Relaxed structures: Co2NiSi6

In Co2NiSi6, one Ni atom in 5 was replaced by Cu or Pt. All runs used one cell of 45 atoms, in which the atoms and the lattice relaxed.

Cu substituting for Ni in Co2NiSi6 (I4/mmm), 1 in 5, relaxed in PBE:
{"group": "I4/m", "cell": {"a": 8.506, "c": 16.177}, "sites": [["Co", "4e", 0, 0, 0.334], ["Co", "16i", 0.0998, 0.6999, 0.1659], ["Cu", "2a", 0, 0, 0], ["Ni", "8h", 0.1006, 0.7003, 0.5], ["Si", "4d", 0, 0.5, 0.25], ["Si", "8g", 0, 0.5, 0.0853], ["Si", "16i", 0.099, 0.1999, 0.4145], ["Si", "16i", 0.1001, 0.2, 0.2504], ["Si", "16i", 0.102, 0.2037, 0.0871]]}

Pt substituting for Ni in Co2NiSi6 (I4/mmm), 1 in 5, relaxed in PBE:
{"group": "I4/m", "cell": {"a": 8.523, "c": 16.263}, "sites": [["Co", "4e", 0, 0, 0.3345], ["Co", "16i", 0.1017, 0.6983, 0.167], ["Ni", "8h", 0.0958, 0.7001, 0.5], ["Pt", "2a", 0, 0, 0], ["Si", "4d", 0, 0.5, 0.25], ["Si", "8g", 0, 0.5, 0.0859], ["Si", "16i", 0.0987, 0.1991, 0.2502], ["Si", "16i", 0.1009, 0.1991, 0.4148], ["Si", "16i", 0.1044, 0.21, 0.0896]]}
